Computed properties of V2FeC2 (Cmc21)

V2FeC2 was derived from Cr3C2 (Cmcm) by replacing 66.7% of the Cr by V in an ordered pattern, then replacing Cr by Fe.

How was it computed?
We optimised the atoms and lattice with plane-wave r2SCAN in VASP, keeping the symmetry. For comparison we relaxed it with PBEsol (GPAW) and the machine-learned potential SevenNet-l3i5.

Computing times, on virtual CPUs of a shared Intel Xeon server
Method | k-points | One run
r2SCAN (VASP) | 11×11×5 | not given
PBEsol (GPAW) | 11×11×5 | 5.9 min on 8 CPUs
MS-B86bl (VASP) | 11×11×5 | not given
TPSS (VASP) | 11×11×5 | not given
SevenNet-l3i5 | n/a | 1.5 s on 1 CPU
One run is the wall time to compute the 10-atom cell from scratch, at fixed geometry with those k-points, plus any analysis of its bands, orbitals and charges, which differs between methods.

r2SCAN tends to overstate a metal's moments. The formation energy's elemental references include diamond-cubic C. Optical values are for the mean permittivity over polarisations, from direct transitions, broadened by 0.1 eV or more, and lack excitons, local fields and phonons. They have a k-mesh of their own (16×16×8), which can leave them a few per cent off. Free electrons have Gaussian fillings of 0.2 eV here, and an assumed damping of 0.1 eV. In tests on known metals, the reflectance of orange or red light was typically 5 points off, but up to 30 in coloured ones such as copper and gold. The spins were started parallel, and another order may lie lower.

Where are the atoms?
data_V2FeC2
_symmetry_space_group_name_H-M 'Cmc21'
_symmetry_Int_Tables_number 36
_cell_length_a 2.897
_cell_length_b 9.113
_cell_length_c 7.161
_cell_angle_alpha 90
_cell_angle_beta 90
_cell_angle_gamma 90
loop_
_atom_site_label
_atom_site_fract_x
_atom_site_fract_y
_atom_site_fract_z
C1 0 0.0052 0.5052
C2 0 0.2529 0.2259
V1 0 0.0963 0.7561
V2 0 0.6451 0.4317
Fe1 0 0.6316 0.0811

What is known of its stability?
At 0 K, SevenNet-l3i5 finds no imaginary vibration in a supercell of 80 atoms.

What does the calculation predict?
Property | Method and value
Formation energy (eV/atom) | r2SCAN gives −0.272, PBEsol gives −0.290, SevenNet-l3i5 gives −0.338
Spin moment per atom (μB) | r2SCAN gives 0.43, PBEsol gives 0.21
Volume per atom (Å³) | r2SCAN gives 9.45, PBEsol gives 9.18, SevenNet-l3i5 gives 9.32
Reflectance at 589 nm (%) | r2SCAN gives 55.2, PBEsol gives 52.2

It has no band gap in r2SCAN, and the states at the Fermi level are mainly V d and Fe d.